Relaxed structures: Ni6In2N

Films of Ni6In2N with (111) faces were cut to different thicknesses. Each has the bulk's composition, and bare surfaces. Indices refer to the conventional cell of the ordered crystal (Fm-3m). The in-plane lattice was held at the bulk's, and all atoms relaxed.

The (111) surface of Ni6In2N (Fm-3m), 4.3 Å film, relaxed in r2SCAN:
9
Lattice="5.3256 0 0 -2.6628 4.6121 0 0 0 15.1762" pbc="T T F"
In 0 0 6.112
Ni 2.663 0.11 6.659
Ni 1.427 2.251 6.659
Ni 3.899 2.251 6.659
N 0 3.075 7.588
Ni 0 1.427 8.518
Ni -1.427 3.898 8.518
Ni 1.427 3.898 8.518
In 2.663 1.537 9.065

The (111) surface of Ni6In2N (Fm-3m), 4.3 Å film, relaxed in PBEsol:
9
Lattice="5.3034 0 0 -2.6517 4.5929 0 0 0 15.1762" pbc="T T F"
In 0 0 6.127
Ni 2.652 0.103 6.652
Ni 1.415 2.245 6.652
Ni 3.888 2.245 6.652
N 0 3.062 7.588
Ni 0 1.428 8.524
Ni -1.415 3.879 8.524
Ni 1.415 3.879 8.524
In 2.652 1.531 9.049

The (111) surface of Ni6In2N (Fm-3m), 4.3 Å film, relaxed in r2SCAN+rVV10:
9
Lattice="5.3051 0 0 -2.6525 4.5943 0 0 0 15.1762" pbc="T T F"
In 0 0 6.111
Ni 2.653 0.109 6.655
Ni 1.421 2.243 6.655
Ni 3.884 2.243 6.655
N 0 3.063 7.588
Ni 0 1.423 8.521
Ni -1.421 3.883 8.521
Ni 1.421 3.883 8.521
In 2.653 1.531 9.065

The (111) surface of Ni6In2N (Fm-3m), 8.7 Å film, relaxed in r2SCAN:
18
Lattice="5.3256 0 0 -2.6628 4.6121 0 0 0 19.5064" pbc="T T F"
In 0 0 6.133
Ni 2.663 0.062 6.621
Ni 1.385 2.275 6.621
Ni 3.94 2.275 6.621
N 0 3.075 7.535
Ni 0 1.49 8.662
Ni -1.373 3.867 8.662
Ni 1.373 3.867 8.662
In 2.663 1.537 8.75
Ni 1.29 0.745 10.845
Ni 4.036 0.745 10.845
In 0 3.075 10.756
Ni 2.663 3.122 10.845
N 2.663 1.537 11.971
Ni -1.278 2.337 12.885
Ni 1.278 2.337 12.885
Ni 0 4.55 12.885
In 0 0 13.373

The (111) surface of Ni6In2N (Fm-3m), 8.7 Å film, relaxed in PBEsol:
18
Lattice="5.3034 0 0 -2.6517 4.5929 0 0 0 19.5064" pbc="T T F"
In 0 0 6.156
Ni 2.652 0.061 6.629
Ni 1.378 2.266 6.629
Ni 3.925 2.266 6.629
N 0 3.062 7.548
Ni 0 1.485 8.666
Ni -1.366 3.85 8.666
Ni 1.366 3.85 8.666
In 2.652 1.531 8.752
Ni 1.286 0.742 10.84
Ni 4.018 0.742 10.84
In 0 3.062 10.754
Ni 2.652 3.108 10.84
N 2.652 1.531 11.958
Ni -1.273 2.327 12.877
Ni 1.273 2.327 12.877
Ni 0 4.532 12.877
In 0 0 13.35

The (111) surface of Ni6In2N (Fm-3m), 8.7 Å film, relaxed in r2SCAN+rVV10:
18
Lattice="5.3051 0 0 -2.6525 4.5943 0 0 0 19.5064" pbc="T T F"
In 0 0 6.141
Ni 2.653 0.063 6.626
Ni 1.381 2.266 6.626
Ni 3.924 2.266 6.626
N 0 3.063 7.543
Ni 0 1.481 8.665
Ni -1.37 3.854 8.665
Ni 1.37 3.854 8.665
In 2.653 1.531 8.754
Ni 1.283 0.74 10.841
Ni 4.022 0.74 10.841
In 0 3.063 10.752
Ni 2.653 3.113 10.841
N 2.653 1.531 11.963
Ni -1.271 2.329 12.88
Ni 1.271 2.329 12.88
Ni 0 4.531 12.88
In 0 0 13.365

The (111) surface of Ni6In2N (Fm-3m), 13.0 Å film, relaxed in r2SCAN:
27
Lattice="5.3256 0 0 -2.6628 4.6121 0 0 0 23.8365" pbc="T T F"
In 0 0 6.13
Ni 2.663 0.056 6.604
Ni 1.38 2.278 6.604
Ni 3.946 2.278 6.604
N 0 3.075 7.533
Ni 0 1.496 8.663
In 2.663 1.537 8.716
Ni -1.367 3.864 8.663
Ni 1.367 3.864 8.663
Ni 1.316 0.76 10.842
Ni 4.01 0.76 10.842
In 0 3.075 10.794
Ni 2.663 3.092 10.842
N 2.663 1.537 11.918
In 0 0 13.042
Ni -1.316 2.315 12.995
Ni 1.316 2.315 12.995
Ni 0 4.594 12.995
In 2.663 1.537 15.12
Ni 0 1.578 15.174
Ni -1.296 3.823 15.174
Ni 1.296 3.823 15.174
N 0 0 16.303
Ni 1.38 0.797 17.232
Ni 3.946 0.797 17.232
Ni 2.663 3.019 17.232
In 0 3.075 17.706

The (111) surface of Ni6In2N (Fm-3m), 13.0 Å film, relaxed in PBEsol:
27
Lattice="5.3034 0 0 -2.6517 4.5929 0 0 0 23.8365" pbc="T T F"
In 0 0 6.162
Ni 2.652 0.055 6.622
Ni 1.373 2.269 6.622
Ni 3.93 2.269 6.622
N 0 3.062 7.555
Ni 0 1.491 8.676
In 2.652 1.531 8.728
Ni -1.361 3.847 8.676
Ni 1.361 3.847 8.676
Ni 1.31 0.756 10.845
Ni 3.993 0.756 10.845
In 0 3.062 10.799
Ni 2.652 3.08 10.845
N 2.652 1.531 11.918
In 0 0 13.037
Ni -1.31 2.306 12.992
Ni 1.31 2.306 12.992
Ni 0 4.575 12.992
In 2.652 1.531 15.108
Ni 0 1.571 15.161
Ni -1.291 3.807 15.161
Ni 1.291 3.807 15.161
N 0 0 16.281
Ni 1.373 0.793 17.214
Ni 3.93 0.793 17.214
Ni 2.652 3.007 17.214
In 0 3.062 17.675

The (111) surface of Ni6In2N (Fm-3m), 13.0 Å film, relaxed in r2SCAN+rVV10:
27
Lattice="5.3051 0 0 -2.6525 4.5943 0 0 0 23.8365" pbc="T T F"
In 0 0 6.146
Ni 2.653 0.057 6.617
Ni 1.376 2.268 6.617
Ni 3.929 2.268 6.617
N 0 3.063 7.549
Ni 0 1.488 8.675
In 2.653 1.531 8.728
Ni -1.364 3.85 8.675
Ni 1.364 3.85 8.675
Ni 1.308 0.755 10.844
Ni 3.997 0.755 10.844
In 0 3.063 10.797
Ni 2.653 3.084 10.844
N 2.653 1.531 11.918
In 0 0 13.039
Ni -1.308 2.308 12.993
Ni 1.308 2.308 12.993
Ni 0 4.573 12.993
In 2.653 1.531 15.108
Ni 0 1.575 15.162
Ni -1.289 3.807 15.162
Ni 1.289 3.807 15.162
N 0 0 16.288
Ni 1.376 0.794 17.219
Ni 3.929 0.794 17.219
Ni 2.653 3.006 17.219
In 0 3.063 17.69

The (111) surface of Ni6In2N (Fm-3m), 17.3 Å film, relaxed in r2SCAN:
36
Lattice="5.3256 0 0 -2.6628 4.6121 0 0 0 28.1667" pbc="T T F"
In 0 0 6.12
Ni 2.663 0.055 6.596
Ni 1.379 2.279 6.596
Ni 3.947 2.279 6.596
N 0 3.075 7.527
Ni 0 1.497 8.656
In 2.663 1.537 8.705
Ni -1.367 3.864 8.656
Ni 1.367 3.864 8.656
Ni 1.32 0.762 10.83
Ni 4.006 0.762 10.83
In 0 3.075 10.795
Ni 2.663 3.088 10.83
N 2.663 1.537 11.918
In 0 0 13.009
Ni -1.32 2.313 12.997
Ni 1.32 2.313 12.997
Ni 0 4.599 12.997
In 2.663 1.537 15.158
Ni 0 1.55 15.17
Ni -1.32 3.837 15.17
Ni 1.32 3.837 15.17
N 0 0 16.249
Ni 1.343 0.775 17.336
Ni 3.982 0.775 17.336
Ni 2.663 3.061 17.336
In 0 3.075 17.372
In 0 0 19.462
Ni 2.663 0.041 19.51
Ni 1.367 2.286 19.51
Ni 3.959 2.286 19.51
N 0 3.075 20.64
Ni 0 1.482 21.571
Ni -1.379 3.871 21.571
Ni 1.379 3.871 21.571
In 2.663 1.537 22.047

The (111) surface of Ni6In2N (Fm-3m), 17.3 Å film, relaxed in PBEsol:
36
Lattice="5.3034 0 0 -2.6517 4.5929 0 0 0 28.1667" pbc="T T F"
In 0 0 6.161
Ni 2.652 0.053 6.622
Ni 1.372 2.27 6.622
Ni 3.931 2.27 6.622
N 0 3.062 7.557
Ni 0 1.492 8.679
In 2.652 1.531 8.725
Ni -1.36 3.847 8.679
Ni 1.36 3.847 8.679
Ni 1.314 0.758 10.843
Ni 3.99 0.758 10.843
In 0 3.062 10.809
Ni 2.652 3.076 10.843
N 2.652 1.531 11.926
In 0 0 13.013
Ni -1.314 2.303 13.002
Ni 1.314 2.303 13.002
Ni 0 4.579 13.002
Ni 0 1.545 15.165
In 2.652 1.531 15.153
Ni -1.314 3.821 15.165
Ni 1.314 3.821 15.165
N 0 0 16.24
Ni 1.338 0.773 17.324
Ni 3.965 0.773 17.324
Ni 2.652 3.048 17.324
In 0 3.062 17.358
In 0 0 19.441
Ni 2.652 0.039 19.488
Ni 1.36 2.277 19.488
Ni 3.943 2.277 19.488
N 0 3.062 20.609
Ni 0 1.477 21.545
Ni -1.372 3.854 21.545
Ni 1.372 3.854 21.545
In 2.652 1.531 22.005

The (111) surface of Ni6In2N (Fm-3m), 17.3 Å film, relaxed in r2SCAN+rVV10:
36
Lattice="5.3051 0 0 -2.6525 4.5943 0 0 0 28.1667" pbc="T T F"
In 0 0 6.144
Ni 2.653 0.056 6.616
Ni 1.375 2.269 6.616
Ni 3.93 2.269 6.616
N 0 3.063 7.55
Ni 0 1.488 8.676
In 2.653 1.531 8.724
Ni -1.364 3.85 8.676
Ni 1.364 3.85 8.676
Ni 1.312 0.757 10.841
Ni 3.993 0.757 10.841
In 0 3.063 10.806
Ni 2.653 3.079 10.841
N 2.653 1.531 11.926
In 0 0 13.013
Ni -1.312 2.305 13.003
Ni 1.312 2.305 13.003
Ni 0 4.578 13.003
Ni 0 1.548 15.164
In 2.653 1.531 15.153
Ni -1.312 3.821 15.164
Ni 1.312 3.821 15.164
N 0 0 16.241
Ni 1.341 0.774 17.326
Ni 3.964 0.774 17.326
Ni 2.653 3.046 17.326
In 0 3.063 17.361
In 0 0 19.442
Ni 2.653 0.043 19.49
Ni 1.364 2.276 19.49
Ni 3.941 2.276 19.49
N 0 3.063 20.616
Ni 0 1.475 21.55
Ni -1.375 3.857 21.55
Ni 1.375 3.857 21.55
In 2.653 1.531 22.023
